Relaxed structures: Mg2La

In Mg2La, one Mg atom in 16 was replaced by Ag or Cd. All runs used one cell of 24 atoms, in which the atoms and the lattice relaxed.

Ag substituting for Mg in Mg2La (Fd-3m), 1 in 16, relaxed in r2SCAN (VASP):
{"group": "R-3m", "cell": {"a": 12.373, "c": 15.066}, "sites": [["Ag", "3a", 0, 0, 0], ["La", "6c", 0, 0, 0.3739], ["La", "18h", 0.0011, 0.5005, 0.6247], ["Mg", "9e", 0, 0.5, 0], ["Mg", "18g", 0, 0.2507, 0.5], ["Mg", "18h", 0.082, 0.164, 0.1619]]}

Ag substituting for Mg in Mg2La (Fd-3m), 1 in 16, relaxed in PBEsol (VASP):
{"group": "R-3m", "cell": {"a": 12.239, "c": 14.839}, "sites": [["Ag", "3a", 0, 0, 0], ["La", "6c", 0, 0, 0.3739], ["La", "18h", 0.0012, 0.5006, 0.6243], ["Mg", "9e", 0, 0.5, 0], ["Mg", "18g", 0, 0.2505, 0.5], ["Mg", "18h", 0.082, 0.1641, 0.1611]]}

Cd substituting for Mg in Mg2La (Fd-3m), 1 in 16, relaxed in r2SCAN (VASP):
{"group": "R-3m", "cell": {"a": 12.381, "c": 15.158}, "sites": [["Cd", "3a", 0, 0, 0], ["La", "6c", 0, 0, 0.374], ["La", "18h", 0.0028, 0.5014, 0.6255], ["Mg", "9e", 0, 0.5, 0], ["Mg", "18g", 0, 0.2505, 0.5], ["Mg", "18h", 0.0827, 0.1654, 0.1653]]}

Cd substituting for Mg in Mg2La (Fd-3m), 1 in 16, relaxed in PBEsol (VASP):
{"group": "R-3m", "cell": {"a": 12.227, "c": 15.002}, "sites": [["Cd", "3a", 0, 0, 0], ["La", "6c", 0, 0, 0.3735], ["La", "18h", 0.0034, 0.5017, 0.6264], ["Mg", "9e", 0, 0.5, 0], ["Mg", "18g", 0, 0.2505, 0.5], ["Mg", "18h", 0.0827, 0.1654, 0.1651]]}
